Relaxed structures: Bi2TiAlO6

In Bi2TiAlO6, every Ti atom was replaced by Fe or Ru. Each began in the structure of Bi2TiAlO6, and the atoms and the lattice relaxed within its symmetry.

Bi2TiAlO6 (Fm-3m), unstable to distortion according to a learned potential, relaxed in PBEsol (VASP):
{"group": "Fm-3m", "cell": {"a": 7.687}, "sites": [["Al", "4b", 0, 0, 0.5], ["Bi", "8c", 0.25, 0.25, 0.25], ["O", "24e", 0, 0, 0.2541], ["Ti", "4a", 0, 0, 0]]}
